Crystal record: Ta3Nb3C4 (P3m1)

Ta3Nb3C4 was modelled from Ti3V3C4 (P3m1; itself made from Ti3C2 by substitution) by replacing V by Nb, then replacing Ti by Ta.

LDA: plane-wave DFT, gave the structure
PET-OMAD-S: machine-learned potential, relaxed for itself
r2SCAN: meta-GGA DFT, relaxed for itself

Computing times, on virtual CPUs of a shared Intel Xeon (Granite Rapids) server
Method | k-points | One run
LDA | 13×13×2 | 86 s on 1 CPU
r2SCAN | 13×13×2 | 48 s on 1 CPU
PET-OMAD-S | n/a | 1 s on 1 CPU
One run is the wall time to compute the 10-atom cell from scratch, at fixed geometry with those k-points, plus any analysis of its bands, orbitals and charges, which differs between methods.

A machine-learned potential finds that this structure, once disturbed, distorts and gains at least 197 meV per atom. The density of states is a broadened average over interpolated bands, and can be 20% or more from the value at the Fermi level itself. The formation energy's elemental references include diamond-cubic C.

The crystal is trigonal (P3m1). Its primitive cell in POSCAR format:
Ta3Nb3C4
1.0
3.0988 0 0
-1.5494 2.6837 0
0 0 15.4214
C Ta Nb
4 3 3
Direct
0.6667 0.3333 0.9137
0.3333 0.6667 0.4152
0.6667 0.3333 0.585
0.3333 0.6667 0.0865
0.6667 0.3333 0.1607
0.3333 0.6667 0.6605
0 0 0.4996
0.3333 0.6667 0.8394
0.6667 0.3333 0.3396
0 0 0.9997

Method | Formation energy (eV/atom) | Volume per atom (Å³) | Density of states at E_F (states/eV per atom)
LDA | −0.401 | 12.82 | 0.58
PET-OMAD-S | −0.432 | 13.11 | n/a
r2SCAN | −0.459 | 13.35 | 0.56

It has no band gap in LDA, and the states at the Fermi level are mainly Nb d and Ta d.

At 0 K, PET-OMAD-S finds it unstable, with imaginary vibration at the zone centre (down to 56i cm⁻¹).